Relaxed structures: TiNb2N3

In TiNb2N3, every Nb atom was replaced by Zr or W. Each began in the structure of TiNb2N3, and the atoms and the lattice relaxed within its symmetry.

TiNb2N3 (P63mc), relaxed in PBEsol:
{"group": "P6_3mc", "cell": {"a": 3.153, "c": 17.414}, "sites": [["N", "2b", "1/3", "2/3", 0.1291], ["N", "2b", "1/3", "2/3", 0.4522], ["N", "2b", "1/3", "2/3", 0.7812], ["Nb", "2b", "1/3", "2/3", 0.0127], ["Nb", "2b", "1/3", "2/3", 0.3403], ["Ti", "2b", "1/3", "2/3", 0.6697]]}

TiZr2N3 (P63/mmc), relaxed in r2SCAN:
{"group": "P6_3/mmc", "cell": {"a": 3.696, "c": 13.443}, "sites": [["N", "2d", "1/3", "2/3", 0.75], ["N", "4f", "1/3", "2/3", 0.0867], ["Ti", "2c", "1/3", "2/3", 0.25], ["Zr", "4f", "1/3", "2/3", 0.5884]]}

TiZr2N3 (P63/mmc), relaxed in PBEsol:
{"group": "P6_3/mmc", "cell": {"a": 3.677, "c": 13.307}, "sites": [["N", "2d", "1/3", "2/3", 0.75], ["N", "4f", "1/3", "2/3", 0.0873], ["Ti", "2c", "1/3", "2/3", 0.25], ["Zr", "4f", "1/3", "2/3", 0.5876]]}

TiW2N3 (P63mc), unstable to distortion according to a learned potential, relaxed in r2SCAN:
{"group": "P6_3mc", "cell": {"a": 3.031, "c": 17.843}, "sites": [["N", "2b", "1/3", "2/3", 0.1265], ["N", "2b", "1/3", "2/3", 0.4521], ["N", "2b", "1/3", "2/3", 0.7785], ["Ti", "2b", "1/3", "2/3", 0.6697], ["W", "2b", "1/3", "2/3", 0.0152], ["W", "2b", "1/3", "2/3", 0.3431]]}

TiW2N3 (P63mc), unstable to distortion according to a learned potential, relaxed in PBEsol:
{"group": "P6_3mc", "cell": {"a": 3.011, "c": 17.825}, "sites": [["N", "2b", "1/3", "2/3", 0.1254], ["N", "2b", "1/3", "2/3", 0.4523], ["N", "2b", "1/3", "2/3", 0.7788], ["Ti", "2b", "1/3", "2/3", 0.6704], ["W", "2b", "1/3", "2/3", 0.0149], ["W", "2b", "1/3", "2/3", 0.3431]]}

TiW2N3 (P63mc), held on the lattice of TiNb2N3, relaxed in r2SCAN:
{"group": "P6_3mc", "cell": {"a": 3.179, "c": 17.469}, "sites": [["N", "2b", "1/3", "2/3", 0.1289], ["N", "2b", "1/3", "2/3", 0.4529], ["N", "2b", "1/3", "2/3", 0.7806], ["Ti", "2b", "1/3", "2/3", 0.6659], ["W", "2b", "1/3", "2/3", 0.0141], ["W", "2b", "1/3", "2/3", 0.3426]]}

TiW2N3 (P63mc), held on the lattice of TiNb2N3, relaxed in PBEsol:
{"group": "P6_3mc", "cell": {"a": 3.153, "c": 17.414}, "sites": [["N", "2b", "1/3", "2/3", 0.1274], ["N", "2b", "1/3", "2/3", 0.454], ["N", "2b", "1/3", "2/3", 0.7807], ["Ti", "2b", "1/3", "2/3", 0.667], ["W", "2b", "1/3", "2/3", 0.0131], ["W", "2b", "1/3", "2/3", 0.3428]]}
